Relaxed structures: Ba2Zn2AsSbF2

A uniaxial stress strained Ba2Zn2AsSbF2 along [100]. Positive strain is tensile. The atoms and the rest of the lattice relaxed, so that the only stress is the imposed one.

Ba2Zn2AsSbF2 (P4mm), relaxed in GAM (VASP):
{"group": "P4mm", "cell": {"a": 4.413, "c": 10.03}, "sites": [["As", "1b", 0.5, 0.5, 0.8327], ["Ba", "1a", 0, 0, 0.0061], ["Ba", "1b", 0.5, 0.5, 0.3112], ["F", "2c", 0, 0.5, 0.1611], ["Sb", "1a", 0, 0, 0.5078], ["Zn", "2c", 0, 0.5, 0.6785]]}

Ba2Zn2AsSbF2 (P4mm), relaxed in HSE06 (our DFT code):
{"group": "P4mm", "cell": {"a": 4.344, "c": 9.766}, "sites": [["As", "1b", 0.5, 0.5, 0.8298], ["Ba", "1a", 0, 0, 0.0045], ["Ba", "1b", 0.5, 0.5, 0.3147], ["F", "2c", 0, 0.5, 0.1611], ["Sb", "1a", 0, 0, 0.509], ["Zn", "2c", 0, 0.5, 0.6784]]}

Ba2Zn2AsSbF2 (P4mm), relaxed in LDA (SIESTA):
{"group": "P4mm", "cell": {"a": 4.266, "c": 9.301}, "sites": [["As", "1b", 0.5, 0.5, 0.8355], ["Ba", "1a", 0, 0, 0.0014], ["Ba", "1b", 0.5, 0.5, 0.3175], ["F", "2c", 0, 0.5, 0.161], ["Sb", "1a", 0, 0, 0.5029], ["Zn", "2c", 0, 0.5, 0.6788]]}

Ba2Zn2AsSbF2 (P4mm), -0.5% uniaxial strain along [100], relaxed in r2SCAN (our DFT code):
{"group": "Pmm2", "cell": {"a": 4.314, "b": 4.336, "c": 9.736}, "sites": [["As", "1d", 0.5, 0.5, 0.8298], ["Ba", "1a", 0, 0, 0.0029], ["Ba", "1d", 0.5, 0.5, 0.3152], ["F", "1b", 0, 0.5, 0.1604], ["F", "1c", 0.5, 0, 0.1612], ["Sb", "1a", 0, 0, 0.5099], ["Zn", "1b", 0, 0.5, 0.6788], ["Zn", "1c", 0.5, 0, 0.6787]]}

Ba2Zn2AsSbF2 (P4mm), -0.5% uniaxial strain along [100], relaxed in PBEsol (our DFT code):
{"group": "Pmm2", "cell": {"a": 4.279, "b": 4.31, "c": 9.518}, "sites": [["As", "1d", 0.5, 0.5, 0.8328], ["Ba", "1a", 0, 0, 0.001], ["Ba", "1d", 0.5, 0.5, 0.3159], ["F", "1b", 0, 0.5, 0.1602], ["F", "1c", 0.5, 0, 0.161], ["Sb", "1a", 0, 0, 0.5071], ["Zn", "1b", 0, 0.5, 0.6787], ["Zn", "1c", 0.5, 0, 0.6802]]}

Ba2Zn2AsSbF2 (P4mm), -0.5% uniaxial strain along [100], relaxed in GAM (VASP):
{"group": "Pmm2", "cell": {"a": 4.391, "b": 4.413, "c": 10.052}, "sites": [["As", "1d", 0.5, 0.5, 0.8326], ["Ba", "1a", 0, 0, 0.0059], ["Ba", "1d", 0.5, 0.5, 0.3114], ["F", "1b", 0, 0.5, 0.1607], ["F", "1c", 0.5, 0, 0.1613], ["Sb", "1a", 0, 0, 0.5079], ["Zn", "1b", 0, 0.5, 0.6787], ["Zn", "1c", 0.5, 0, 0.6784]]}

Ba2Zn2AsSbF2 (P4mm), -0.5% uniaxial strain along [100], relaxed in HSE06 (our DFT code):
{"group": "Pmm2", "cell": {"a": 4.323, "b": 4.345, "c": 9.789}, "sites": [["As", "1d", 0.5, 0.5, 0.8298], ["Ba", "1a", 0, 0, 0.0043], ["Ba", "1d", 0.5, 0.5, 0.3149], ["F", "1b", 0, 0.5, 0.1607], ["F", "1c", 0.5, 0, 0.1613], ["Sb", "1a", 0, 0, 0.5091], ["Zn", "1b", 0, 0.5, 0.6784], ["Zn", "1c", 0.5, 0, 0.6784]]}

Ba2Zn2AsSbF2 (P4mm), -0.5% uniaxial strain along [100], relaxed in LDA (SIESTA):
{"group": "Pmm2", "cell": {"a": 4.245, "b": 4.273, "c": 9.322}, "sites": [["As", "1d", 0.5, 0.5, 0.8354], ["Ba", "1a", 0, 0, 0.0013], ["Ba", "1d", 0.5, 0.5, 0.3176], ["F", "1b", 0, 0.5, 0.1605], ["F", "1c", 0.5, 0, 0.1615], ["Sb", "1a", 0, 0, 0.503], ["Zn", "1b", 0, 0.5, 0.6783], ["Zn", "1c", 0.5, 0, 0.6794]]}

Ba2Zn2AsSbF2 (P4mm), -1% uniaxial strain along [100], relaxed in r2SCAN (our DFT code):
{"group": "Pmm2", "cell": {"a": 4.292, "b": 4.337, "c": 9.761}, "sites": [["As", "1d", 0.5, 0.5, 0.8297], ["Ba", "1a", 0, 0, 0.0028], ["Ba", "1d", 0.5, 0.5, 0.3153], ["F", "1b", 0, 0.5, 0.16], ["F", "1c", 0.5, 0, 0.1615], ["Sb", "1a", 0, 0, 0.51], ["Zn", "1b", 0, 0.5, 0.6788], ["Zn", "1c", 0.5, 0, 0.6787]]}

Ba2Zn2AsSbF2 (P4mm), -1% uniaxial strain along [100], relaxed in PBEsol (our DFT code):
{"group": "Pmm2", "cell": {"a": 4.257, "b": 4.312, "c": 9.544}, "sites": [["As", "1d", 0.5, 0.5, 0.8327], ["Ba", "1a", 0, 0, 0.0009], ["Ba", "1d", 0.5, 0.5, 0.316], ["F", "1b", 0, 0.5, 0.1598], ["F", "1c", 0.5, 0, 0.1613], ["Sb", "1a", 0, 0, 0.5072], ["Zn", "1b", 0, 0.5, 0.6785], ["Zn", "1c", 0.5, 0, 0.6804]]}

Ba2Zn2AsSbF2 (P4mm), -1% uniaxial strain along [100], relaxed in GAM (VASP):
{"group": "Pmm2", "cell": {"a": 4.369, "b": 4.414, "c": 10.074}, "sites": [["As", "1d", 0.5, 0.5, 0.8324], ["Ba", "1a", 0, 0, 0.0058], ["Ba", "1d", 0.5, 0.5, 0.3116], ["F", "1b", 0, 0.5, 0.1604], ["F", "1c", 0.5, 0, 0.1616], ["Sb", "1a", 0, 0, 0.508], ["Zn", "1b", 0, 0.5, 0.6789], ["Zn", "1c", 0.5, 0, 0.6783]]}

Ba2Zn2AsSbF2 (P4mm), -1% uniaxial strain along [100], relaxed in HSE06 (our DFT code):
{"group": "Pmm2", "cell": {"a": 4.301, "b": 4.346, "c": 9.813}, "sites": [["As", "1d", 0.5, 0.5, 0.8298], ["Ba", "1a", 0, 0, 0.0041], ["Ba", "1d", 0.5, 0.5, 0.315], ["F", "1b", 0, 0.5, 0.1604], ["F", "1c", 0.5, 0, 0.1616], ["Sb", "1a", 0, 0, 0.5092], ["Zn", "1b", 0, 0.5, 0.6784], ["Zn", "1c", 0.5, 0, 0.6785]]}

Ba2Zn2AsSbF2 (P4mm), -1% uniaxial strain along [100], relaxed in LDA (SIESTA):
{"group": "Pmm2", "cell": {"a": 4.224, "b": 4.275, "c": 9.348}, "sites": [["As", "1d", 0.5, 0.5, 0.8353], ["Ba", "1a", 0, 0, 0.0011], ["Ba", "1d", 0.5, 0.5, 0.3176], ["F", "1b", 0, 0.5, 0.1599], ["F", "1c", 0.5, 0, 0.1618], ["Sb", "1a", 0, 0, 0.5032], ["Zn", "1b", 0, 0.5, 0.678], ["Zn", "1c", 0.5, 0, 0.6799]]}

Ba2Zn2AsSbF2 (P4mm), -1.5% uniaxial strain along [100], relaxed in r2SCAN (our DFT code):
{"group": "Pmm2", "cell": {"a": 4.27, "b": 4.338, "c": 9.787}, "sites": [["As", "1d", 0.5, 0.5, 0.8296], ["Ba", "1a", 0, 0, 0.0026], ["Ba", "1d", 0.5, 0.5, 0.3154], ["F", "1b", 0, 0.5, 0.1596], ["F", "1c", 0.5, 0, 0.1619], ["Sb", "1a", 0, 0, 0.5101], ["Zn", "1b", 0, 0.5, 0.6788], ["Zn", "1c", 0.5, 0, 0.6788]]}

Ba2Zn2AsSbF2 (P4mm), -1.5% uniaxial strain along [100], relaxed in PBEsol (our DFT code):
{"group": "Pmm2", "cell": {"a": 4.236, "b": 4.313, "c": 9.571}, "sites": [["As", "1d", 0.5, 0.5, 0.8326], ["Ba", "1a", 0, 0, 0.0007], ["Ba", "1d", 0.5, 0.5, 0.316], ["F", "1b", 0, 0.5, 0.1594], ["F", "1c", 0.5, 0, 0.1617], ["Sb", "1a", 0, 0, 0.5074], ["Zn", "1b", 0, 0.5, 0.6784], ["Zn", "1c", 0.5, 0, 0.6807]]}

Ba2Zn2AsSbF2 (P4mm), -1.5% uniaxial strain along [100], relaxed in GAM (VASP):
{"group": "Pmm2", "cell": {"a": 4.347, "b": 4.415, "c": 10.096}, "sites": [["As", "1d", 0.5, 0.5, 0.8323], ["Ba", "1a", 0, 0, 0.0057], ["Ba", "1d", 0.5, 0.5, 0.3117], ["F", "1b", 0, 0.5, 0.16], ["F", "1c", 0.5, 0, 0.1619], ["Sb", "1a", 0, 0, 0.5081], ["Zn", "1b", 0, 0.5, 0.679], ["Zn", "1c", 0.5, 0, 0.6782]]}

Ba2Zn2AsSbF2 (P4mm), -1.5% uniaxial strain along [100], relaxed in HSE06 (our DFT code):
{"group": "Pmm2", "cell": {"a": 4.279, "b": 4.347, "c": 9.837}, "sites": [["As", "1d", 0.5, 0.5, 0.8297], ["Ba", "1a", 0, 0, 0.004], ["Ba", "1d", 0.5, 0.5, 0.3151], ["F", "1b", 0, 0.5, 0.16], ["F", "1c", 0.5, 0, 0.1619], ["Sb", "1a", 0, 0, 0.5093], ["Zn", "1b", 0, 0.5, 0.6784], ["Zn", "1c", 0.5, 0, 0.6786]]}

Ba2Zn2AsSbF2 (P4mm), -1.5% uniaxial strain along [100], relaxed in LDA (SIESTA):
{"group": "Pmm2", "cell": {"a": 4.202, "b": 4.277, "c": 9.377}, "sites": [["As", "1d", 0.5, 0.5, 0.8352], ["Ba", "1a", 0, 0, 0.001], ["Ba", "1d", 0.5, 0.5, 0.3178], ["F", "1b", 0, 0.5, 0.1595], ["F", "1c", 0.5, 0, 0.1623], ["Sb", "1a", 0, 0, 0.5033], ["Zn", "1b", 0, 0.5, 0.6778], ["Zn", "1c", 0.5, 0, 0.68]]}

Ba2Zn2AsSbF2 (P4mm), -1.5% uniaxial strain along [100], other dimensions held, relaxed in r2SCAN (our DFT code):
{"group": "Pmm2", "cell": {"a": 4.27, "b": 4.335, "c": 9.711}, "sites": [["As", "1d", 0.5, 0.5, 0.8304], ["Ba", "1a", 0, 0, 0.0024], ["Ba", "1d", 0.5, 0.5, 0.3158], ["F", "1b", 0, 0.5, 0.1596], ["F", "1c", 0.5, 0, 0.1619], ["Sb", "1a", 0, 0, 0.5094], ["Zn", "1b", 0, 0.5, 0.6788], ["Zn", "1c", 0.5, 0, 0.6788]]}

Ba2Zn2AsSbF2 (P4mm), -1.5% uniaxial strain along [100], other dimensions held, relaxed in PBEsol (our DFT code):
{"group": "Pmm2", "cell": {"a": 4.236, "b": 4.3, "c": 9.503}, "sites": [["As", "1d", 0.5, 0.5, 0.8334], ["Ba", "1a", 0, 0, 0.0004], ["Ba", "1d", 0.5, 0.5, 0.3166], ["F", "1b", 0, 0.5, 0.1596], ["F", "1c", 0.5, 0, 0.1615], ["Sb", "1a", 0, 0, 0.5065], ["Zn", "1b", 0, 0.5, 0.6784], ["Zn", "1c", 0.5, 0, 0.6805]]}

Ba2Zn2AsSbF2 (P4mm), -1.5% uniaxial strain along [100], other dimensions held, relaxed in GAM (VASP):
{"group": "Pmm2", "cell": {"a": 4.347, "b": 4.413, "c": 10.029}, "sites": [["As", "1d", 0.5, 0.5, 0.8328], ["Ba", "1a", 0, 0, 0.0054], ["Ba", "1d", 0.5, 0.5, 0.3121], ["F", "1b", 0, 0.5, 0.1601], ["F", "1c", 0.5, 0, 0.1619], ["Sb", "1a", 0, 0, 0.5074], ["Zn", "1b", 0, 0.5, 0.6789], ["Zn", "1c", 0.5, 0, 0.6783]]}

Ba2Zn2AsSbF2 (P4mm), -1.5% uniaxial strain along [100], other dimensions held, relaxed in HSE06 (our DFT code):
{"group": "Pmm2", "cell": {"a": 4.279, "b": 4.344, "c": 9.766}, "sites": [["As", "1d", 0.5, 0.5, 0.8304], ["Ba", "1a", 0, 0, 0.0037], ["Ba", "1d", 0.5, 0.5, 0.3154], ["F", "1b", 0, 0.5, 0.16], ["F", "1c", 0.5, 0, 0.1619], ["Sb", "1a", 0, 0, 0.5085], ["Zn", "1b", 0, 0.5, 0.6784], ["Zn", "1c", 0.5, 0, 0.6786]]}

Ba2Zn2AsSbF2 (P4mm), -1.5% uniaxial strain along [100], other dimensions held, relaxed in LDA (SIESTA):
{"group": "Pmm2", "cell": {"a": 4.202, "b": 4.266, "c": 9.302}, "sites": [["As", "1d", 0.5, 0.5, 0.836], ["Ba", "1a", 0, 0, 0.0007], ["Ba", "1d", 0.5, 0.5, 0.3183], ["F", "1b", 0, 0.5, 0.1597], ["F", "1c", 0.5, 0, 0.1622], ["Sb", "1a", 0, 0, 0.5023], ["Zn", "1b", 0, 0.5, 0.6777], ["Zn", "1c", 0.5, 0, 0.68]]}
